Relaxed structures: PtAuAg2

Films of PtAuAg2 with (010) faces were cut to different thicknesses. Each has the bulk's composition, and bare surfaces. Indices refer to the conventional cell of the ordered crystal (C2/m). On the hexagonal axes of the simpler crystal in which Pt and Au aren't told apart, (010) is of the type {11-20}. The in-plane lattice was held at the bulk's, and all atoms relaxed.

PtAuAg2 (C2/m), relaxed in PBEsol:
{"group": "C2/m", "cell": {"a": 9.515, "b": 2.826, "c": 4.888, "beta": 100.06}, "sites": [["Ag", "4i", 0.2478, 0.5, 0.2469], ["Au", "2d", 0, 0.5, 0.5], ["Pt", "2a", 0, 0, 0]]}

The (010) surface of PtAuAg2 (C2/m), 4.2 Å film, relaxed in r2SCAN:
12
Lattice="4.9189 -0.0158 0 -1.6837 9.4671 0 0 0 15.8214" pbc="T T F"
Au 2.459 -0.008 6.508
Ag 0.718 2.322 6.477
Ag 2.518 7.129 6.477
Pt -0.842 4.734 6.651
Pt 0 0 7.911
Ag 3.202 2.325 7.911
Au 1.618 4.726 7.911
Ag 0.033 7.126 7.911
Pt -0.842 4.734 9.171
Au 2.459 -0.008 9.313
Ag 0.718 2.322 9.344
Ag 2.518 7.129 9.344

The (010) surface of PtAuAg2 (C2/m), 4.2 Å film, relaxed in PBEsol:
12
Lattice="4.8879 -0.0048 0 -1.6524 9.3706 0 0 0 15.8214" pbc="T T F"
Au 2.444 -0.002 6.527
Ag 0.73 2.31 6.501
Ag 2.506 7.056 6.501
Pt -0.826 4.685 6.65
Pt 0 0 7.911
Ag 3.197 2.315 7.911
Au 1.618 4.683 7.911
Ag 0.038 7.051 7.911
Pt -0.826 4.685 9.172
Au 2.444 -0.002 9.295
Ag 0.73 2.31 9.321
Ag 2.506 7.056 9.321

The (010) surface of PtAuAg2 (C2/m), 5.6 Å film, relaxed in r2SCAN:
16
Lattice="4.9189 -0.0158 0 -1.6837 9.4671 0 0 0 17.2321" pbc="T T F"
Ag 0.736 2.295 6.452
Ag 2.499 7.157 6.452
Au 2.459 -0.008 6.621
Pt -0.842 4.734 6.658
Au 1.618 4.726 7.712
Pt 0 0 7.893
Ag 3.256 2.356 7.852
Ag -0.021 7.095 7.852
Pt -0.842 4.734 9.339
Ag 0.821 2.362 9.38
Ag 2.414 7.089 9.38
Au 2.459 -0.008 9.52
Pt 0 0 10.574
Au 1.618 4.726 10.611
Ag 3.341 2.423 10.78
Ag -0.106 7.028 10.78

The (010) surface of PtAuAg2 (C2/m), 5.6 Å film, relaxed in PBEsol:
16
Lattice="4.8879 -0.0048 0 -1.6524 9.3706 0 0 0 17.2321" pbc="T T F"
Ag 0.746 2.286 6.494
Ag 2.49 7.08 6.494
Au 2.444 -0.002 6.63
Pt -0.826 4.685 6.675
Au 1.618 4.683 7.75
Pt 0 0 7.898
Ag 3.241 2.338 7.86
Ag -0.006 7.027 7.86
Pt -0.826 4.685 9.334
Ag 0.82 2.342 9.372
Ag 2.415 7.024 9.372
Au 2.444 -0.002 9.482
Pt 0 0 10.557
Au 1.618 4.683 10.602
Ag 3.316 2.395 10.738
Ag -0.08 6.971 10.738

The (010) surface of PtAuAg2 (C2/m), 7.1 Å film, relaxed in r2SCAN:
20
Lattice="4.9189 -0.0158 0 -1.6837 9.4671 0 0 0 18.6428" pbc="T T F"
Ag 0.731 2.311 6.432
Ag 2.504 7.141 6.432
Au 2.459 -0.008 6.491
Pt -0.842 4.734 6.718
Ag 3.218 2.33 7.816
Au 1.618 4.726 7.825
Ag 0.017 7.121 7.816
Pt 0 0 7.865
Au 2.459 -0.008 9.321
Ag 0.742 2.34 9.321
Pt -0.842 4.734 9.321
Ag 2.493 7.111 9.321
Pt 0 0 10.778
Ag 3.218 2.33 10.827
Au 1.618 4.726 10.818
Ag 0.017 7.121 10.827
Pt -0.842 4.734 11.925
Au 2.459 -0.008 12.152
Ag 0.731 2.311 12.211
Ag 2.504 7.141 12.211

The (010) surface of PtAuAg2 (C2/m), 7.1 Å film, relaxed in PBEsol:
20
Lattice="4.8879 -0.0048 0 -1.6524 9.3706 0 0 0 18.6428" pbc="T T F"
Au 2.444 -0.002 6.529
Ag 0.743 2.3 6.48
Ag 2.492 7.065 6.48
Pt -0.826 4.685 6.732
Ag 3.211 2.317 7.84
Ag 0.025 7.049 7.84
Pt 0 0 7.878
Au 1.618 4.683 7.851
Au 2.444 -0.002 9.321
Ag 0.752 2.319 9.321
Pt -0.826 4.685 9.321
Ag 2.483 7.047 9.321
Pt 0 0 10.765
Ag 3.211 2.317 10.803
Au 1.618 4.683 10.792
Ag 0.025 7.049 10.803
Pt -0.826 4.685 11.911
Au 2.444 -0.002 12.114
Ag 0.743 2.3 12.163
Ag 2.492 7.065 12.163

The (010) surface of PtAuAg2 (C2/m), 8.5 Å film, relaxed in r2SCAN:
24
Lattice="4.9189 -0.0158 0 -1.6837 9.4671 0 0 0 20.0536" pbc="T T F"
Ag 0.736 2.294 6.414
Ag 2.499 7.157 6.414
Au 2.459 -0.008 6.527
Pt -0.842 4.734 6.654
Ag 3.239 2.347 7.793
Au 1.618 4.726 7.769
Ag -0.004 7.104 7.793
Pt 0 0 7.934
Ag 0.786 2.352 9.3
Pt -0.842 4.734 9.304
Ag 2.449 7.1 9.3
Au 2.459 -0.008 9.358
Pt 0 0 10.749
Au 1.618 4.726 10.695
Ag 3.291 2.366 10.754
Ag -0.056 7.085 10.754
Pt -0.842 4.734 12.119
Au 2.459 -0.008 12.285
Ag 0.838 2.37 12.261
Ag 2.397 7.081 12.261
Pt 0 0 13.399
Au 1.618 4.726 13.527
Ag 3.341 2.424 13.64
Ag -0.106 7.027 13.64

The (010) surface of PtAuAg2 (C2/m), 8.5 Å film, relaxed in PBEsol:
24
Lattice="4.8879 -0.0048 0 -1.6524 9.3706 0 0 0 20.0536" pbc="T T F"
Ag 0.745 2.284 6.47
Ag 2.491 7.081 6.47
Au 2.444 -0.002 6.568
Pt -0.826 4.685 6.684
Ag 3.228 2.332 7.827
Au 1.618 4.683 7.807
Ag 0.008 7.033 7.827
Pt 0 0 7.948
Ag 0.789 2.331 9.311
Pt -0.826 4.685 9.319
Ag 2.446 7.034 9.311
Au 2.444 -0.002 9.364
Pt 0 0 10.735
Ag 3.272 2.349 10.742
Au 1.618 4.683 10.69
Ag -0.037 7.017 10.742
Pt -0.826 4.685 12.106
Au 2.444 -0.002 12.246
Ag 0.834 2.348 12.227
Ag 2.401 7.018 12.227
Pt 0 0 13.37
Au 1.618 4.683 13.486
Ag 3.317 2.396 13.583
Ag -0.081 6.97 13.583
